Relaxed structures: Na2WO4

One point defect at a time was put into Na2WO4: W vacancy; Na-on-W antisite. The perfect cell has 56 atoms. Its lattice was held, and the atoms relaxed.

A neutral W vacancy in Na2WO4 (Fd-3m), 56-atom cell, spin-polarized, relaxed in PBEsol:
{"group": "P-43m", "cell": {"a": 9.11}, "sites": [["Na", "4e", 0.1251, 0.1251, 0.8749], ["Na", "12i", 0.1277, 0.3782, 0.6218], ["O", "4e", 0.1393, 0.1393, 0.1393], ["O", "4e", 0.4185, 0.4185, 0.5815], ["O", "12i", 0.1138, 0.1138, 0.6126], ["O", "12i", 0.1358, 0.3642, 0.3642], ["W", "3d", 0, 0, 0.5], ["W", "4e", 0.2526, 0.2526, 0.2526]]}

A neutral Na-on-W antisite in Na2WO4 (Fd-3m), 56-atom cell, spin-polarized, relaxed in PBEsol:
{"group": "P-43m", "cell": {"a": 9.11}, "sites": [["Na", "1b", 0.5, 0.5, 0.5], ["Na", "4e", 0.1257, 0.1257, 0.8743], ["Na", "12i", 0.1156, 0.3712, 0.6288], ["O", "4e", 0.1407, 0.1407, 0.1407], ["O", "4e", 0.3632, 0.3632, 0.6368], ["O", "12i", 0.1126, 0.1126, 0.6141], ["O", "12i", 0.1404, 0.3671, 0.3671], ["W", "3d", 0, 0, 0.5], ["W", "4e", 0.2541, 0.2541, 0.2541]]}
